Crystal record: NiV2 (Fm-3m)

NiV2 was derived from CoSi2 (Fm-3m) by replacing Co by Ni, then replacing Si by V.

The geometry is from PBEsol (our DFT code, 420 eV cutoff) under symmetry constraints. Values from the machine-learned potential SevenNet-0 and PBE (VASP) follow a separate relaxation.

Computing times, on virtual CPUs of a shared Intel Xeon (Granite Rapids) server
Method | k-points | One run
PBEsol (our DFT code) | 13×13×13 | 11 s on 1 CPU
PBE (VASP) | 13×13×13 | not given
r2SCAN (our DFT code) | 13×13×13 | 9.5 s on 1 CPU
SevenNet-0 | n/a | under 1 s on 1 CPU
One run is the wall time to compute the 3-atom cell from scratch, at fixed geometry with those k-points, plus any analysis of its bands, orbitals and charges, which differs between methods.

A machine-learned potential finds that this structure, once disturbed, distorts and gains at least 473 meV per atom. The density of states is a broadened average over interpolated bands, and can be 20% or more from the value at the Fermi level itself. The properties listed below are for a state with no moment on Ni. The Fermi velocity is from interpolated bands, which at times puts it 10 to 20% too low.

Property | PBEsol | SevenNet-0 | PBE
Formation energy (eV/atom) | 0.490 | 0.299 | 0.461
Volume per atom (Å³) | 13.97 | 14.29 | 14.53
Density of states at E_F (states/eV per atom) | 1.82 | n/a | 1.94
Highest phonon at Γ (cm⁻¹) | 235 | 257 | n/a
Mean Fermi velocity (10⁵ m/s) | 2.5 | n/a | 2.3

It has no band gap in PBEsol, and the states at the Fermi level are mainly V d.

At 0 K, PBEsol finds almost no stiffness against one strain, though PBEsol in the program VASP finds no imaginary vibration at the zone centre. In PBEsol it is unstable against its elements.

The crystal is cubic (Fm-3m). Its primitive cell in JSON:
{"lattice_angstrom": [[0.0, 2.7568, 2.7568], [2.7568, 0.0, 2.7568], [2.7568, 2.7568, 0.0]], "species": ["V", "V", "Ni"], "fractional": [[0.75, 0.75, 0.75], [0.25, 0.25, 0.25], [0.0, 0.0, 0.0]]}